Computed properties of Ga3Se2S (P3m1)

The starting structure is that of GaSe (R3m), with 1/3 of the Se replaced by S in one ordered arrangement.

r2SCAN+D3(BJ): meta-GGA DFT (VASP), gave the structure
HSE06+D3(BJ): hybrid DFT (VASP), relaxed for itself
rev-vdW-DF2: plane-wave DFT (VASP), relaxed for itself

Computing times, on virtual CPUs of a shared Intel Xeon server
Method | k-points | One run
r2SCAN+D3(BJ) (VASP) | 8×8×1 | not given
r2SCAN+D3(BJ) (GPAW) | 8×8×1 | 2.9 min on 2 CPUs
rev-vdW-DF2 (VASP) | 8×8×1 | not given
r2SCAN+D3(BJ) (VASP, second run) | 8×8×1 | not given
M08-HX (VASP) | 5×5×1 | not given
HSE06+D3(BJ) (VASP) | 4×4×1 | not given
One run is the wall time to compute the 12-atom cell from scratch, at fixed geometry with those k-points, plus any analysis of its bands, orbitals and charges, which differs between methods. Semilocal runs correct the energies, forces and stresses of HSE06+D3(BJ) (VASP) for a coarse k-mesh, and a single run's time leaves them out.

The formation energy's elemental references include the S8 molecule. HSE06+D3(BJ) (VASP): In tests on layered crystals, this functional made a layer's own lattice about 1% too small, and put the layers about 3% too close. The HSE06+D3(BJ) k-mesh is coarse, which can put its gap about 0.05 eV off.

Property | r2SCAN+D3(BJ) | HSE06+D3(BJ) | rev-vdW-DF2
Band gap (eV) | 1.44 | 1.81 | 0.74
Formation energy (eV/atom) | −0.718 | −0.715 | −0.614
Volume per atom (Å³) | 23.41 | 22.52 | 23.81
Bulk modulus (GPa) | 36 | n/a | n/a

In r2SCAN+D3(BJ) the gap is direct; the valence edge is mainly Se p and S p; the conduction edge is mainly Ga s and S s. M08-HX typically makes a semiconductor's gap 2.1 eV too wide. The hybrid M08-HX in the program VASP disagrees on the band gap, giving 3.92 eV.

At 0 K, rev-vdW-DF2 finds a vibration that is very soft or unstable.

data_Ga3Se2S
_symmetry_space_group_name_H-M 'P3m1'
_symmetry_Int_Tables_number 156
_cell_length_a 3.697
_cell_length_b 3.697
_cell_length_c 23.728
_cell_angle_alpha 90
_cell_angle_beta 90
_cell_angle_gamma 120
loop_
_atom_site_label
_atom_site_fract_x
_atom_site_fract_y
_atom_site_fract_z
S1 0.3333 0.6667 0.4283
S2 0.3333 0.6667 0.2402
Ga1 0 0 0.0545
Ga2 0 0 0.9521
Ga3 0.6667 0.3333 0.3856
Ga4 0.6667 0.3333 0.2829
Ga5 0.3333 0.6667 0.7142
Ga6 0.3333 0.6667 0.6118
Se1 0 0 0.764
Se2 0 0 0.562
Se3 0.6667 0.3333 0.1043
Se4 0.6667 0.3333 0.9023